Relaxed structures: TiSi2C2Sn

Hydrostatic pressure was applied to TiSi2C2Sn. The atoms and the lattice relaxed at each pressure.

TiSi2C2Sn (P3m1), spin-polarized, unstable to distortion according to a learned potential, relaxed in PBEsol (VASP):
{"group": "P3m1", "cell": {"a": 3.09, "c": 10.255}, "sites": [["C", "1a", 0, 0, 0.9567], ["C", "1c", "2/3", "1/3", 0.7139], ["Si", "1a", 0, 0, 0.7739], ["Si", "1b", "1/3", "2/3", 0.0218], ["Sn", "1c", "2/3", "1/3", 0.5011], ["Ti", "1b", "1/3", "2/3", 0.2826]]}

TiSi2C2Sn (P3m1), at 2 GPa, spin-polarized, relaxed in PBEsol (VASP):
{"group": "P3m1", "cell": {"a": 3.076, "c": 10.208}, "sites": [["C", "1a", 0, 0, 0.9569], ["C", "1c", "2/3", "1/3", 0.7136], ["Si", "1a", 0, 0, 0.7739], ["Si", "1b", "1/3", "2/3", 0.0224], ["Sn", "1c", "2/3", "1/3", 0.5008], ["Ti", "1b", "1/3", "2/3", 0.2824]]}

TiSi2C2Sn (P3m1), at 4 GPa, spin-polarized, relaxed in PBEsol (VASP):
{"group": "P3m1", "cell": {"a": 3.063, "c": 10.164}, "sites": [["C", "1a", 0, 0, 0.9572], ["C", "1c", "2/3", "1/3", 0.7133], ["Si", "1a", 0, 0, 0.774], ["Si", "1b", "1/3", "2/3", 0.0228], ["Sn", "1c", "2/3", "1/3", 0.5005], ["Ti", "1b", "1/3", "2/3", 0.2823]]}

TiSi2C2Sn (P3m1), at 8 GPa, spin-polarized, relaxed in PBEsol (VASP):
{"group": "P3m1", "cell": {"a": 3.038, "c": 10.084}, "sites": [["C", "1a", 0, 0, 0.9576], ["C", "1c", "2/3", "1/3", 0.7127], ["Si", "1a", 0, 0, 0.774], ["Si", "1b", "1/3", "2/3", 0.0237], ["Sn", "1c", "2/3", "1/3", 0.5], ["Ti", "1b", "1/3", "2/3", 0.282]]}
